Orthorhombic ScNbB2 from first principles

The starting structure is that of TiB (Pnma), with Ti replaced by equal parts of Sc and Nb in one ordered arrangement.

Method
The geometry is from PBE (420 eV cutoff) under symmetry constraints. Values from the machine-learned potential MACE-MPA-0 and r2SCAN follow a separate relaxation.

Computing times, on virtual CPUs of a shared Intel Xeon (Granite Rapids) server
Method | k-points | One run
PBE | 11×6×8 | 2.5 min on 1 CPU
r2SCAN | 11×6×8 | 2.7 min on 1 CPU
MACE-MPA-0 | n/a | under 1 s on 1 CPU
One run is the wall time to compute the 8-atom cell from scratch, at fixed geometry with those k-points, plus any analysis of its bands, orbitals and charges, which differs between methods.

The density of states is a broadened average over interpolated bands, and can be 20% or more from the value at the Fermi level itself.

Properties
Property | Method and value
Formation energy (eV/atom) | PBE gives −0.621, MACE-MPA-0 gives −0.648, r2SCAN gives −0.672
Volume per atom (Å³) | PBE gives 12.23, MACE-MPA-0 gives 12.07, r2SCAN gives 12.20
Bulk modulus (GPa) | MACE-MPA-0 gives 190
Density of states at E_F (states/eV per atom) | PBE gives 0.59, r2SCAN gives 0.55
Highest phonon at Γ (cm⁻¹) | PBE gives 685, MACE-MPA-0 gives 601

It has no band gap in PBE, and the states at the Fermi level are mainly Nb d and Sc d.

Stability
At 0 K, PBE finds no imaginary vibration at the zone centre.

Structure
The crystal is orthorhombic (Pmn21). Its primitive cell in POSCAR format:
ScNbB2
1.0
3.163 0 0
0 6.4771 0
0 0 4.7751
B Sc Nb
4 2 2
Direct
0 0.2324 0.9057
0.5 0.2876 0.0925
0.5 0.7676 0.4057
0 0.7124 0.5925
0 0.0748 0.3803
0.5 0.9252 0.8803
0.5 0.4332 0.6215
0 0.5668 0.1215